Computed properties of Zr4PtCu (I422)

The starting structure is a calculated one, made by putting other elements into a structure from the Materials Project or the Crystallography Open Database and relaxing it with the learned potential PET-OMat.

Method
The geometry is from r2SCAN (our DFT code, 500 eV cutoff) under symmetry constraints. Values from PBEsol (our DFT code) follow a separate relaxation.

Computing times, on virtual CPUs of a shared AMD EPYC server
Method | k-points | One run
r2SCAN (our DFT code) | 9×9×9 | 2.1 min on 1 CPU
PBEsol (our DFT code) | 9×9×9 | 48 s on 1 CPU
r2SCAN-L (VASP) | 9×9×9 | not given
r2SCAN+rVV10 (VASP) | 9×9×9 | not given
HSE06 (our DFT code) | 7×7×7 | 2.6 min on 6 CPUs
One run is the wall time to compute the 6-atom cell from scratch, at fixed geometry with those k-points, plus any analysis of its bands, orbitals and charges, which differs between methods.

The plasma energy is the unscreened one, from the bands' slopes on the Fermi surface, which was sampled on a fine grid of its own, and not on the k-mesh. It is not the plasmon's energy, which is shifted by transitions between bands. Among metals that have been measured, Drude fits to optical data mostly come within 10% of such values for simple and noble metals. They are up to about 40% lower for transition metals and their compounds, and lower still for strongly correlated ones. The mean over directions is a root mean square. Spin-orbit coupling can matter with Pt: in tests on metals with 5d elements, it lowered the plasma energy by 5% typically and 17% at most. The resistivity is only the part that phonons cause in a perfect, ordered crystal, by the Boltzmann equation with harmonic phonons and no thermal expansion. In tests, half of 74 compounds measured 1.1 to 2 times r2SCAN's value, or 1.2 to 2.1 times PBEsol's, in part from their defects. A quarter measured more, carbides often several times as much, and a few about a third less than was computed. Spin-orbit coupling is left out, and can matter with Pt: in tests with Ta, W, Re, Ir and Pt, leaving it out put the resistivity 4 to 36% low. With a mean free path under about 3 nm a real metal's resistivity begins to saturate. That is left out, and may be why PBEsol puts titanium's and vanadium's about 25% high. Vanadium's is 60% high in r2SCAN, which makes its coupling too strong. The mean over directions is the inverse of the mean conductivity, and is near a polycrystal's value.

Structure
Tetragonal, I422 (No. 97), with a = 6.686 Å, c = 5.271 Å
Cu 2b (0, 0, 1/2)
Zr 8j (0.341, 0.159, 1/4)
Pt 2a (0, 0, 0)

Properties
Property | r2SCAN | PBEsol
Formation energy (eV/atom) | −0.488 | −0.470
Volume per atom (Å³) | 19.64 | 19.02
Resistivity from phonons at 300 K (mean over directions), in μΩ cm | 79.6 | 62.7
Drude plasma energy (mean over directions), in eV | 3.09 | 3.20

It has no band gap in r2SCAN, and the states at the Fermi level are mainly Zr d. It has none in HSE06 either.

Stability
At 0 K, r2SCAN finds no imaginary vibration in a supercell of 48 atoms, though the machine-learned potential PET-OMAD-S finds it unstable against strain.